Relaxed structures: Pb2SbVO6

In Pb2SbVO6, every Pb atom was replaced by Ge, Sn or Ba. Each began in the structure of Pb2SbVO6, and the atoms and the lattice relaxed within its symmetry.

Ba2SbVO6 (Amm2), held on the lattice of Pb2SbVO6, relaxed in PBE:
{"group": "Amm2", "cell": {"a": 7.657, "b": 6.237, "c": 8.124}, "sites": [["Ba", "4c", 0.2453, 0, 0.8978], ["O", "4c", 0.1936, 0, 0.5514], ["O", "4d", 0, 0.222, 0.3154], ["O", "4e", 0.5, 0.2379, 0.365], ["Sb", "2b", 0.5, 0, 0.518], ["V", "2a", 0, 0, 0.4369]]}
